Relaxed structures: WO3

In WO3, one W atom in 8 (site 1 of 2) was replaced by Ag or Sn. All runs used one cell of 32 atoms, in which the atoms and the lattice relaxed.

WO3 (P21/c), relaxed in r2SCAN:
{"group": "P2_1/c", "cell": {"a": 7.628, "b": 7.395, "c": 10.695, "beta": 134.44}, "sites": [["O", "4e", 0.0058, 0.2479, 0.7861], ["O", "4e", 0.2451, 0.0327, 0.7497], ["O", "4e", 0.2506, 0.5362, 0.4953], ["O", "4e", 0.254, 0.0331, 0.2495], ["O", "4e", 0.2595, 0.5352, 0.0048], ["O", "4e", 0.4977, 0.2473, 0.7147], ["W", "4e", 0.051, 0.0101, 0.2771], ["W", "4e", 0.4992, 0.0058, 0.2226]]}
